Relaxed structures: CaRhN

In CaRhN, one Rh atom in 8 was replaced by Al or Mn. All runs used one cell of 24 atoms, in which the atoms and the lattice relaxed.

Al substituting for Rh in CaRhN (P42/mmc), 1 in 8, relaxed in r2SCAN:
24
Lattice="0 7.4616 0 -7.5386 0 0 3.7693 3.7308 6.791" pbc="T T T"
Rh -1.887 1.864 0.018
Al -5.657 1.864 0.462
Ca -3.625 3.738 1.684
Ca -0.15 3.738 1.684
Ca -3.625 7.451 1.684
Ca -0.15 7.451 1.684
Rh -5.657 1.864 3.106
N -5.657 3.729 3.238
Rh -5.657 5.595 3.241
N -5.657 7.461 3.238
N -1.887 3.739 3.505
Rh -1.887 5.595 3.468
N -1.887 7.45 3.505
Rh -1.887 9.325 3.557
Ca -3.844 3.8 5.101
Ca 0.069 3.8 5.101
Ca -3.844 7.39 5.101
Ca 0.069 7.39 5.101
N -3.781 9.325 6.743
N 0.006 9.325 6.743
Rh 1.882 9.325 6.714
N -3.605 5.595 6.779
N -0.17 5.595 6.779
Rh -1.887 9.325 6.765

Al substituting for Rh in CaRhN (P42/mmc), 1 in 8, relaxed in PBEsol:
24
Lattice="0 7.4325 0 -7.4962 0 0 3.7481 3.7162 6.6956" pbc="T T T"
Rh -1.877 1.857 0.002
Al -5.625 1.857 0.415
Ca -3.607 3.725 1.665
Ca -0.147 3.725 1.665
Ca -3.607 7.421 1.665
Ca -0.147 7.421 1.665
Rh -5.625 1.857 3.069
N -5.625 3.715 3.187
Rh -5.625 5.573 3.168
N -5.625 7.43 3.187
Rh -1.877 5.573 3.435
N -1.877 3.721 3.465
N -1.877 7.424 3.465
Rh -1.877 9.289 3.521
Ca -3.83 3.771 5.023
Ca 0.076 3.771 5.023
Ca -3.83 7.374 5.023
Ca 0.076 7.374 5.023
Rh 1.871 9.289 6.631
N -3.621 5.573 6.687
N -0.132 5.573 6.687
N -3.759 9.289 6.656
Rh -1.877 9.289 6.686
N 0.005 9.289 6.656

Mn substituting for Rh in CaRhN (P42/mmc), 1 in 8, spin-polarized, relaxed in r2SCAN:
{"group": "Immm", "cell": {"a": 7.46, "b": 7.519, "c": 13.761}, "sites": [["Ca", "16o", 0.25, 0.2602, 0.1255], ["Mn", "2b", 0, 0.5, 0.5], ["N", "4g", 0, 0.2515, 0], ["N", "4h", 0, 0.2556, 0.5], ["N", "8m", 0.2495, 0.5, 0.2572], ["Rh", "2a", 0, 0, 0], ["Rh", "2c", 0, 0, 0.5], ["Rh", "2d", 0, 0.5, 0], ["Rh", "4i", 0, 0, 0.2422], ["Rh", "4j", 0, 0.5, 0.2604]]}

Mn substituting for Rh in CaRhN (P42/mmc), 1 in 8, spin-polarized, relaxed in PBEsol:
{"group": "Immm", "cell": {"a": 7.434, "b": 7.435, "c": 13.538}, "sites": [["Ca", "16o", 0.249, 0.2422, 0.3751], ["Mn", "2b", 0, 0.5, 0.5], ["N", "4g", 0, 0.2511, 0], ["N", "4h", 0, 0.2594, 0.5], ["N", "8m", 0.2496, 0.5, 0.2555], ["Rh", "2a", 0, 0, 0], ["Rh", "2c", 0, 0, 0.5], ["Rh", "2d", 0, 0.5, 0], ["Rh", "4i", 0, 0, 0.2437], ["Rh", "4j", 0, 0.5, 0.2576]]}
